Relaxed structures: TiAlV2C4

Films of TiAlV2C4 with (010) faces were cut to different thicknesses. Each has the bulk's composition, and bare surfaces. Indices refer to the conventional cell of the ordered crystal (C2/m). On the hexagonal axes of the simpler crystal in which Al and Ti aren't told apart, (010) is of the type {11-20}. The in-plane lattice was held at the bulk's, and all atoms relaxed.

TiAlV2C4 (C2/m), relaxed in PBEsol:
{"group": "C2/m", "cell": {"a": 9.912, "b": 2.943, "c": 5.088, "beta": 99.64}, "sites": [["Al", "2c", 0, 0, 0.5], ["C", "4i", 0.1293, 0.5, 0.3782], ["C", "4i", 0.1296, 0, 0.875], ["Ti", "2b", 0, 0.5, 0], ["V", "4i", 0.2491, 0.5, 0.7489]]}

The (010) surface of TiAlV2C4 (C2/m), 4.4 Å film, relaxed in r2SCAN (doubtful: the cells may differ in a second way, such as a distortion that only some of them made, so their differences needn't come from the stated change):
24
Lattice="5.1229 -0.0008 0 -1.673 9.814 0 0 0 15.9448" pbc="T T F"
C 3.357 6.121 6.334
C 1.371 8.395 6.256
C 0.014 3.522 6.44
C 1.951 1.319 6.528
V -0.14 7.287 6.506
Ti 0.229 0.334 6.567
Al 1.695 4.756 6.605
V 3.554 2.439 6.824
V 2.418 7.387 7.468
C 0.811 6.173 7.838
C -0.996 8.571 7.802
Al 2.561 0 7.972
Ti -0.836 4.907 7.972
C 4.446 1.242 8.143
C 2.639 3.641 8.107
V 1.031 2.426 8.476
V -0.104 7.374 9.121
Al 1.755 5.057 9.34
V 3.59 2.526 9.438
C 1.499 8.494 9.417
Ti 3.221 9.48 9.377
C 3.436 6.291 9.505
C 0.093 3.693 9.611
C 2.079 1.418 9.689

The (010) surface of TiAlV2C4 (C2/m), 4.4 Å film, relaxed in PBEsol (doubtful: the cells may differ in a second way, such as a distortion that only some of them made, so their differences needn't come from the stated change):
24
Lattice="5.0876 0 0 -1.6599 9.7718 0 0 0 15.9448" pbc="T T F"
C 1.448 8.4 6.291
C 3.386 6.101 6.352
C 1.871 1.332 6.508
C 0.017 3.481 6.465
V -0.09 7.279 6.519
Ti 0.147 0.281 6.574
Al 1.7 4.74 6.597
V 3.48 2.423 6.809
V 2.457 7.351 7.533
C 0.82 6.16 7.838
C -0.934 8.536 7.814
Al 2.544 0 7.972
Ti -0.83 4.886 7.972
C 4.362 1.236 8.131
C 2.608 3.612 8.107
V 0.971 2.421 8.411
V -0.052 7.349 9.135
Al 1.728 5.032 9.348
V 3.517 2.493 9.426
C 1.557 8.44 9.437
Ti 3.281 9.491 9.37
C 3.411 6.29 9.48
C 0.042 3.671 9.593
C 1.98 1.372 9.654

The (010) surface of TiAlV2C4 (C2/m), 5.9 Å film, relaxed in r2SCAN:
32
Lattice="5.1229 -0.0008 0 -1.673 9.814 0 0 0 17.4163" pbc="T T F"
C 1.778 1.325 6.457
C -0.044 3.587 6.485
C 3.494 6.227 6.485
C 1.672 8.488 6.457
Ti 0 0 6.557
V 3.388 2.454 6.746
Al 1.725 4.907 6.658
V 0.062 7.359 6.746
V 0.849 2.442 7.741
V 2.601 7.371 7.741
Al 2.561 0 7.865
C 4.287 1.224 7.917
C 2.573 3.619 7.94
Ti -0.836 4.907 7.888
C 0.877 6.194 7.94
C -0.837 8.589 7.917
Ti 0 0 9.529
C 1.713 1.287 9.476
C -0.001 3.682 9.5
C 3.45 6.131 9.5
C 1.737 8.526 9.476
Al 1.725 4.907 9.551
V 3.438 2.464 9.676
V 0.012 7.349 9.676
V 0.899 2.452 10.67
V 2.551 7.361 10.67
Al 2.561 0 10.758
C 4.331 1.32 10.931
Ti -0.836 4.907 10.86
C -0.881 8.494 10.931
C 2.509 3.581 10.959
C 0.941 6.232 10.959

The (010) surface of TiAlV2C4 (C2/m), 5.9 Å film, relaxed in PBEsol:
32
Lattice="5.0876 0 0 -1.6599 9.7718 0 0 0 17.4163" pbc="T T F"
C 1.764 1.317 6.468
C -0.047 3.562 6.488
C 3.475 6.21 6.488
C 1.663 8.455 6.468
Ti 0 0 6.582
Al 1.714 4.886 6.657
V 3.366 2.444 6.755
V 0.062 7.327 6.755
V 0.842 2.431 7.776
V 2.586 7.341 7.776
Al 2.544 0 7.886
C 4.255 1.225 7.948
Ti -0.83 4.886 7.893
C -0.827 8.547 7.948
C 2.556 3.602 7.959
C 0.871 6.17 7.959
Ti 0 0 9.523
C 1.701 1.284 9.457
C 0.003 3.661 9.468
Al 1.714 4.886 9.53
C 3.425 6.111 9.468
C 1.727 8.488 9.457
V 3.416 2.455 9.64
V 0.012 7.317 9.64
V 0.891 2.441 10.661
V 2.536 7.33 10.661
Al 2.544 0 10.76
Ti -0.83 4.886 10.835
C 4.305 1.324 10.928
C 2.493 3.569 10.949
C 0.935 6.203 10.949
C -0.877 8.448 10.928

The (010) surface of TiAlV2C4 (C2/m), 7.4 Å film, relaxed in r2SCAN:
40
Lattice="5.1229 -0.0008 0 -1.673 9.814 0 0 0 18.8878" pbc="T T F"
C -0.068 3.597 6.379
C 3.517 6.215 6.379
C 1.768 1.349 6.459
C 1.679 8.463 6.458
Ti 0.003 0.003 6.559
Al 1.724 4.906 6.597
V 3.472 2.49 6.697
V -0.023 7.323 6.695
Al 2.562 -0.001 7.913
C 4.294 1.244 7.925
V 0.951 2.39 7.903
C 2.588 3.637 7.937
Ti -0.837 4.907 7.932
C 0.861 6.176 7.936
V 2.499 7.425 7.895
C -0.844 8.57 7.923
Ti 0 0 9.444
C 1.722 1.263 9.445
V 3.5 2.449 9.444
C 0.041 3.658 9.444
Al 1.725 4.907 9.444
C 3.409 6.155 9.444
V -0.05 7.364 9.443
C 1.728 8.55 9.443
Al 2.561 0 10.975
C 4.294 1.243 10.965
V 0.951 2.388 10.993
C 2.589 3.637 10.952
Ti -0.836 4.907 10.956
C 0.862 6.176 10.951
V 2.499 7.424 10.985
C -0.844 8.569 10.963
V 3.473 2.49 12.193
V -0.022 7.323 12.191
Al 1.726 4.908 12.291
Ti 3.447 9.81 12.329
C 1.771 1.351 12.43
C 1.682 8.464 12.429
C -0.067 3.598 12.508
C 3.517 6.216 12.509

The (010) surface of TiAlV2C4 (C2/m), 7.4 Å film, relaxed in PBEsol:
40
Lattice="5.0876 0 0 -1.6599 9.7718 0 0 0 18.8878" pbc="T T F"
C -0.066 3.577 6.393
C 3.494 6.194 6.394
C 1.75 1.349 6.456
C 1.677 8.423 6.456
Ti 0.001 0.001 6.577
Al 1.714 4.885 6.593
V 3.423 2.474 6.71
V 0.004 7.298 6.709
Al 2.544 0 7.914
C 4.253 1.24 7.943
V 0.915 2.395 7.94
Ti -0.83 4.886 7.944
V 2.512 7.377 7.936
C -0.825 8.532 7.942
C 2.567 3.621 7.957
C 0.861 6.151 7.956
Ti 0 0 9.444
C 1.704 1.262 9.444
V 3.452 2.437 9.444
C 0.038 3.635 9.444
Al 1.714 4.886 9.444
C 3.39 6.137 9.444
V -0.024 7.335 9.444
C 1.724 8.51 9.443
C 4.253 1.24 10.945
C 2.567 3.621 10.932
Ti -0.83 4.886 10.943
C 0.861 6.151 10.931
V 2.512 7.377 10.948
C -0.825 8.531 10.945
Al 2.544 0 10.973
V 0.915 2.395 10.952
V 3.423 2.474 12.179
V 0.005 7.298 12.178
Al 1.714 4.887 12.294
Ti 3.427 9.771 12.311
C 1.75 1.349 12.432
C 1.678 8.423 12.432
C -0.066 3.578 12.494
C 3.494 6.195 12.494
